Triclinic PtNb2S6 from first principles

This crystal was built from PtV2Te6 (C2/m) by replacing V by Nb, then replacing Te by S, then rearranging the Nb and Pt atoms into a pattern of space group P1.

How was it computed?
r2SCAN+D3(BJ): meta-GGA DFT (VASP), gave the structure

Computing times, on virtual CPUs of a shared Intel Xeon server
Method | k-points | One run
r2SCAN+D3(BJ) (VASP) | 5×5×4 | not given
r2SCAN+D3(BJ) (GPAW) | 5×5×4 | 11 min on 8 CPUs
One run is the wall time to compute the 18-atom cell from scratch, at fixed geometry with those k-points, plus any analysis of its bands, orbitals and charges, which differs between methods.

The formation energy's elemental references include the S8 molecule. The density of states is a broadened average over interpolated bands, and can be 20% or more from the value at the Fermi level itself.

What does the calculation predict?
Property | r2SCAN+D3(BJ)
Formation energy (eV/atom) | −0.939
Volume per atom (Å³) | 19.44
Density of states within 0.4 eV of E_F (states/eV per atom) | 0.36

It has no band gap in r2SCAN+D3(BJ), and the states at the Fermi level are mainly Nb d and S p. The tight-binding model GFN1-xTB has no result, as it relaxes the crystal to another structure.

Where are the atoms?
The crystal is triclinic, P1 (No. 1), with a = 6.742 Å, b = 6.773 Å, c = 8.961 Å, α = 68.5°, β = 68.0°, γ = 75.7°. Its sites are Nb (0.817, 0.356, 0.649), (0.316, 0.316, 0.681), (0.203, 0.642, 0.363), (0.471, 0.022, 0.975); Pt (0.664, 0.662, 0.339), (0.019, 0.003, 0.995); S (0.882, 0.919, 0.293), (0.374, 0.948, 0.302), (0.123, 0.053, 0.694), (0.641, 0.049, 0.683), (0.980, 0.399, 0.352), (0.493, 0.367, 0.363), (0.012, 0.618, 0.652), (0.510, 0.621, 0.642), (0.710, 0.261, 0.966), (0.176, 0.300, 0.982), (0.310, 0.714, 0.033), (0.799, 0.749, 0.039).